Monoclinic NbTiWSi6 from first principles

This crystal was derived from ZrTiWSi6 (P2; itself made from Ti2MoSi6 by substitution) by replacing Zr by Nb.

Method
Structure relaxed by r2SCAN in the program VASP. Relaxed separately: PBEsol (Quantum ESPRESSO) and the machine-learned potential PET-OMAD-S.

Computing times, on virtual CPUs of a shared Intel Xeon server
Method | k-points | One run
r2SCAN (VASP) | 8×5×8 | not given
r2SCAN (GPAW) | 8×5×8 | 4.2 min on 8 CPUs
PBEsol (Quantum ESPRESSO) | 8×5×8 | not given
PET-OMAD-S | n/a | under 1 s on 1 CPU
One run is the wall time to compute the 9-atom cell from scratch, at fixed geometry with those k-points, plus any analysis of its bands, orbitals and charges, which differs between methods.

The density of states is a broadened average over interpolated bands, and can be 20% or more from the value at the Fermi level itself.

Structure
The crystal is monoclinic (P2). Its primitive cell in extended XYZ format, in Å:
9
Lattice="4.7181 0 -0.0087 0 6.5013 0 -2.3309 0 4.0907" pbc="T T T"
Si 1.16 6.486 0.658
Si 2.382 4.351 2.817
Si 3.587 2.167 0.65
Si 1.227 6.486 3.424
Si 0.005 4.351 1.265
Si -1.2 2.167 3.432
Ti 2.359 4.331 -0.004
Nb 1.194 2.176 2.041
W -1.165 6.492 2.045

Stability
At 0 K, PET-OMAD-S finds no imaginary vibration in a supercell of 72 atoms.

Properties
Method | Formation energy (eV/atom) | Volume per atom (Å³) | Bulk modulus (GPa) | Density of states at E_F (states/eV per atom)
r2SCAN | −0.449 | 13.93 | n/a | 0.32
PBEsol | −0.593 | 13.79 | n/a | 0.36
PET-OMAD-S | −0.581 | 13.79 | 170 | n/a

It has no band gap in r2SCAN, and the states at the Fermi level are mainly Ti d, Nb d and W d.